Monoclinic KLiZnTe2 from first principles

The starting structure is a calculated one from the Alexandria database (agm004992687).

PBEsol: plane-wave DFT (GPAW), gave the structure
HSE06: hybrid DFT (VASP), at the PBEsol geometry
optB86b-vdW+U: plane-wave DFT (VASP; U = 5 eV on Zn d), at the PBEsol geometry
SevenNet-0: machine-learned potential, relaxed for itself

Computing times, on virtual CPUs of a shared AMD EPYC server
Method | k-points | One run
PBEsol (GPAW) | 6×6×6 | 7 min on 4 CPUs
optB86b-vdW+U (VASP) | 6×6×6 | not given
r2SCAN (VASP) | 6×6×6 | not given
TASK (VASP) | 6×6×6 | not given
N12-SX (VASP) | 3×3×3 | not given
HSE06 (VASP) | 3×3×3 | not given
SevenNet-0 | n/a | under 1 s on 1 CPU
One run is the wall time to compute the 10-atom cell from scratch, at fixed geometry with those k-points, plus any analysis of its bands, orbitals and charges, which differs between methods.

Spin-orbit coupling is left out of the properties listed below, though the crystal holds Te.

The crystal is monoclinic, C2/m (No. 12), with a = 14.176 Å, b = 4.384 Å, c = 10.924 Å, β = 122.1°. Its sites are Li 4i (0.3549, 0, 0.5738); K 4i (0.1775, 0, 0.1386); Zn 4i (0.0306, 0, 0.6830); Te 4i (0.1625, 0, 0.5800), 4i (0.4490, 0, 0.1644). Li has 4 Te at 2.69 to 2.76 Å; Zn has 4 Te at 2.65 to 2.72 Å.

At 0 K, PBEsol finds no imaginary vibration at the zone centre.

Property | Method and value
Band gap (eV) | PBEsol gives 1.43, HSE06 gives 2.38, optB86b-vdW+U gives 1.56
Formation energy (eV/atom) | PBEsol gives −0.792, SevenNet-0 gives −0.871
Volume per atom (Å³) | PBEsol gives 28.75, SevenNet-0 gives 30.58
Bulk modulus (GPa) | PBEsol gives 22, SevenNet-0 gives 20
Harmonic-mean electron mass (m_e) | PBEsol gives 0.177
Harmonic-mean hole mass (m_e) | PBEsol gives 0.38
Shear modulus (GPa) | PBEsol gives 10, SevenNet-0 gives 7
Debye temperature from elasticity (K) | PBEsol gives 167, SevenNet-0 gives 144

In PBEsol the gap is direct; the valence edge is mainly Te p. TASK in the program VASP disagrees on the harmonic-mean electron mass, giving 0.305 m_e.